ZrSi3N4 (R-3m)

This crystal was built from ZrTi3N4 (R-3m; itself made from TiN by substitution) by replacing Ti by Si.

We optimised the atoms and lattice with plane-wave PBE in VASP, keeping the symmetry. For comparison we relaxed it with the machine-learned potential SevenNet-l3i5.

Computing times, on virtual CPUs of a shared server
Method | k-points | One run
PBE (VASP) | 18×18×18 | 1.9 min on 16 CPUs
SevenNet-l3i5 | n/a | under 1 s on 1 CPU
One run is the wall time to compute the 8-atom cell from scratch, at fixed geometry with those k-points, plus any analysis of its bands, orbitals and charges, which differs between methods.

A machine-learned potential finds that this structure, once disturbed, distorts and gains at least 409 meV per atom. The density of states is a broadened average over interpolated bands, and can be 20% or more from the value at the Fermi level itself.

Formation energy (eV/atom): PBE gives −0.312, SevenNet-l3i5 gives −0.425
Volume per atom (Å³): PBE gives 9.52, SevenNet-l3i5 gives 9.09
Density of states at E_F (states/eV per atom): PBE gives 0.20

It has no band gap in PBE, and the states at the Fermi level are mainly Zr d and Si s. The tight-binding model GFN1-xTB has no result, as its cell changes shape by over a third as it relaxes.

At 0 K, SevenNet-l3i5 finds it unstable, with imaginary vibration at the zone centre (down to 229i cm⁻¹).

data_ZrSi3N4
_symmetry_space_group_name_H-M 'R-3m'
_symmetry_Int_Tables_number 166
_cell_length_a 2.902
_cell_length_b 2.902
_cell_length_c 31.347
_cell_angle_alpha 90
_cell_angle_beta 90
_cell_angle_gamma 120
loop_
_atom_site_label
_atom_site_fract_x
_atom_site_fract_y
_atom_site_fract_z
N1 0 0 0.3931
N2 0 0 0.133
Si1 0 0 0.2471
Si2 0 0 0.5
Zr1 0 0 0